Relaxed structures: Ag3In

In Ag3In, every Ag atom was replaced by Ni or Au. Each began in the structure of Ag3In, and the atoms and the lattice relaxed within its symmetry.

Ag3In (I4/mmm), relaxed in LDA (Quantum ESPRESSO):
{"group": "I4/mmm", "cell": {"a": 4.094, "c": 8.122}, "sites": [["Ag", "2a", 0, 0, 0], ["Ag", "4d", 0, 0.5, 0.25], ["In", "2b", 0, 0, 0.5]]}

Ag3In (I4/mmm), relaxed in MS-PBEl (VASP):
{"group": "I4/mmm", "cell": {"a": 4.19, "c": 8.284}, "sites": [["Ag", "2a", 0, 0, 0], ["Ag", "4d", 0, 0.5, 0.25], ["In", "2b", 0, 0, 0.5]]}

Ag3In (I4/mmm), relaxed in r2SCAN+rVV10 (our DFT code):
{"group": "I4/mmm", "cell": {"a": 4.177, "c": 8.238}, "sites": [["Ag", "2a", 0, 0, 0], ["Ag", "4d", 0, 0.5, 0.25], ["In", "2b", 0, 0, 0.5]]}

Ag3In (I4/mmm), relaxed in AM05 (SIESTA):
{"group": "I4/mmm", "cell": {"a": 4.176, "c": 8.153}, "sites": [["Ag", "2a", 0, 0, 0], ["Ag", "4d", 0, 0.5, 0.25], ["In", "2b", 0, 0, 0.5]]}

Ni3In (I4/mmm), relaxed in r2SCAN (our DFT code):
{"group": "I4/mmm", "cell": {"a": 3.794, "c": 7.0}, "sites": [["In", "2b", 0, 0, 0.5], ["Ni", "2a", 0, 0, 0], ["Ni", "4d", 0, 0.5, 0.25]]}

Ni3In (I4/mmm), relaxed in LDA (Quantum ESPRESSO):
{"group": "I4/mmm", "cell": {"a": 3.722, "c": 6.933}, "sites": [["In", "2b", 0, 0, 0.5], ["Ni", "2a", 0, 0, 0], ["Ni", "4d", 0, 0.5, 0.25]]}

Ni3In (I4/mmm), relaxed in MS-PBEl (VASP):
{"group": "I4/mmm", "cell": {"a": 3.784, "c": 7.034}, "sites": [["In", "2b", 0, 0, 0.5], ["Ni", "2a", 0, 0, 0], ["Ni", "4d", 0, 0.5, 0.25]]}

Ni3In (I4/mmm), relaxed in r2SCAN+rVV10 (our DFT code):
{"group": "I4/mmm", "cell": {"a": 3.776, "c": 6.986}, "sites": [["In", "2b", 0, 0, 0.5], ["Ni", "2a", 0, 0, 0], ["Ni", "4d", 0, 0.5, 0.25]]}

Ni3In (I4/mmm), relaxed in HSE06 (our DFT code):
{"group": "I4/mmm", "cell": {"a": 3.843, "c": 6.845}, "sites": [["In", "2b", 0, 0, 0.5], ["Ni", "2a", 0, 0, 0], ["Ni", "4d", 0, 0.5, 0.25]]}

Ni3In (I4/mmm), relaxed in AM05 (SIESTA):
{"group": "I4/mmm", "cell": {"a": 3.792, "c": 6.916}, "sites": [["In", "2b", 0, 0, 0.5], ["Ni", "2a", 0, 0, 0], ["Ni", "4d", 0, 0.5, 0.25]]}

Au3In (I4/mmm), relaxed in HSE06 (our DFT code):
{"group": "I4/mmm", "cell": {"a": 4.171, "c": 8.459}, "sites": [["Au", "2a", 0, 0, 0], ["Au", "4d", 0, 0.5, 0.25], ["In", "2b", 0, 0, 0.5]]}
